Computed properties of K3RbNa4Se4 (P-43m)

K3RbNa4Se4 was built from RbNaTe (F-43m; itself made from Rb2Te by substitution) by replacing 75% of the Rb by K in an ordered pattern, then replacing Te by Se.

Structure relaxed by PBEsol in the program GPAW. Also run on that structure: the hybrid PBE0 (VASP) and r2SCAN (GPAW). Relaxed separately: the machine-learned potential PET-OMat-S.

Computing times, on virtual CPUs of a shared server
Method | k-points | One run
PBEsol (GPAW) | 3×3×3 | 71 s on 2 CPUs
r2SCAN (GPAW) | 3×3×3 | 3.3 min on 2 CPUs
PBE0 (VASP) | 2×2×2 | not given
PET-OMat-S | n/a | under 1 s on 1 CPU
One run is the wall time to compute the 12-atom cell from scratch, at fixed geometry with those k-points, plus any analysis of its bands, orbitals and charges, which differs between methods.

A machine-learned potential finds that this structure, once disturbed, distorts and gains at least 7 meV per atom.

The crystal is cubic (P-43m). Its primitive cell in POSCAR format:
K3RbNa4Se4
1.0
0 -7.2928 0
7.2928 0 0
0 0 7.2928
Na K Rb Se
4 3 1 4
Direct
0.25 0.75 0.75
0.75 0.75 0.25
0.75 0.25 0.75
0.25 0.25 0.25
0.75 0.25 0.25
0.25 0.25 0.75
0.25 0.75 0.25
0.75 0.75 0.75
0.0045 0.0045 0.0045
0.4955 0.0045 0.4955
0.4955 0.4955 0.0045
0.0045 0.4955 0.4955

Property | Method and value
Band gap (eV) | PBEsol gives 1.98, PBE0 gives 3.64, r2SCAN gives 2.52
Formation energy (eV/atom) | PBEsol gives −1.004, PET-OMat-S gives −1.023
Volume per atom (Å³) | PBEsol gives 32.32, PET-OMat-S gives 34.04
Bulk modulus (GPa) | PET-OMat-S gives 20
Harmonic-mean electron mass (m_e) | PBEsol gives 0.275
Highest TO phonon at Γ (cm⁻¹) | PBEsol gives 177, PET-OMat-S gives 172

In PBEsol the gap is nearly direct; the valence edge is mainly Se p; the conduction edge is mainly Na s and Se s.

At 0 K, PBEsol finds no imaginary vibration at the zone centre.